Computed properties of K2TiO3 (Immm)

K2TiO3 was modelled from Na2TiO3 (Immm) by replacing Na by K.

Method
The geometry is from PBEsol (VASP, 520 eV cutoff) under symmetry constraints. Single-point runs followed with local-orbital PBE+U (SIESTA; U = 3 eV on Ti 3d). Values from the machine-learned potential MACE-MPA-0 follow a separate relaxation.

Computing times, on virtual CPUs of a shared server
Method | k-points | One run
PBEsol (VASP) | 9×9×9 | not given
PBE+U (SIESTA) | 9×9×9 | 1.9 min on 2 CPUs
MACE-MPA-0 | n/a | under 1 s on 1 CPU
One run is the wall time to compute the 6-atom cell from scratch, at fixed geometry with those k-points, plus any analysis of its bands, orbitals and charges, which differs between methods.

A machine-learned potential finds that this structure, once disturbed, distorts and gains at least 279 meV per atom.

Structure
data_K2TiO3
_symmetry_space_group_name_H-M 'Immm'
_symmetry_Int_Tables_number 71
_cell_length_a 3.035
_cell_length_b 4.433
_cell_length_c 11.917
_cell_angle_alpha 90
_cell_angle_beta 90
_cell_angle_gamma 90
loop_
_atom_site_label
_atom_site_fract_x
_atom_site_fract_y
_atom_site_fract_z
O1 0.5 0 0.1064
O2 0 0.5 0
K1 0 0 0.3235
Ti1 0 0 0

K has 4 O at 2.37 to 2.59 Å; Ti has 6 O at 1.98 to 2.22 Å.

Properties
Property | PBEsol | PBE+U | MACE-MPA-0
Band gap (eV) | 0.86 | 1.17 | n/a
Formation energy (eV/atom) | −2.155 | n/a | −2.147
Volume per atom (Å³) | 13.36 | n/a | 13.98
Bulk modulus (GPa) | 72 | n/a | 74
Harmonic-mean electron mass (m_e) | n/a | 0.993 | n/a
Shear modulus (GPa) | 51 | n/a | 44
Debye temperature from elasticity (K) | 520 | n/a | 490

In PBEsol the gap is indirect; the valence edge is mainly O p; the conduction edge is mainly Ti d.

Stability
At 0 K, MACE-MPA-0 finds it unstable, with imaginary vibration at the zone centre (down to 495i cm⁻¹).